Tetragonal CuTaF6 from first principles

This crystal was modelled from AgTaF6 (P42/mcm) by replacing Ag by Na, then replacing Na by Cu.

r2SCAN: meta-GGA DFT (our DFT code), gave the structure
HSE06: hybrid DFT (our DFT code), relaxed for itself
PBEsol: plane-wave DFT (our DFT code), relaxed for itself

Computing times, on virtual CPUs of a shared AMD EPYC server
Method | k-points | One run
r2SCAN (our DFT code) | 6×6×3 | 35 s on 1 CPU
PBEsol (our DFT code) | 6×6×3 | 29 s on 1 CPU
MGGAC (VASP) | 6×6×3 | not given
HSE06 (our DFT code) | 6×6×3 | 57 s on 4 CPUs
DD-r2SCANH (our DFT code) | 3×3×2 | 63 s on 1 CPU
One run is the wall time to compute the 16-atom cell from scratch, at fixed geometry with those k-points, plus any analysis of its bands, orbitals and charges, which differs between methods. One run of DD-r2SCANH (our DFT code) leaves out the run for its permittivity.

A machine-learned potential finds that this structure, once disturbed, distorts and gains at least 26 meV per atom.

The crystal is tetragonal (P42/mcm). Its primitive cell in POSCAR format:
CuTaF6
1.0
0 3.3533 -3.3533
0 3.3533 3.3533
8.9607 0 0
F Cu Ta
12 2 2
Direct
0.2167 0.2167 0
0.7833 0.7833 0
0.7833 0.2167 0.5
0.2167 0.7833 0.5
0.2934 0.2934 0.3515
0.7066 0.7066 0.6485
0.7066 0.2934 0.8515
0.2934 0.7066 0.1485
0.7066 0.7066 0.3515
0.2934 0.2934 0.6485
0.2934 0.7066 0.8515
0.7066 0.2934 0.1485
0 0 0.25
0 0 0.75
0.5 0.5 0
0.5 0.5 0.5

Ta has 6 F at 1.90 to 1.92 Å; Cu has 8 F at 2.17 to 2.67 Å.

Property | r2SCAN | HSE06 | PBEsol
Band gap (eV) | 1.44 | 3.79 | 1.34
Formation energy (eV/atom) | −2.879 | −2.825 | −2.604
Volume per atom (Å³) | 12.59 | 13.60 | 12.61
Bulk modulus (GPa) | 54 | 35 | 50
Harmonic-mean electron mass (m_e) | 2.756 | n/a | 2.489
Long-wavelength refractive index | n/a | n/a | 1.93

In r2SCAN the valence edge is mainly Cu d; the conduction edge is mainly Ta d. mBJ in the program VASP has no result, as it failed a test of convergence.

At 0 K, PBEsol finds it unstable, with imaginary vibration at the zone centre (down to 37i cm⁻¹).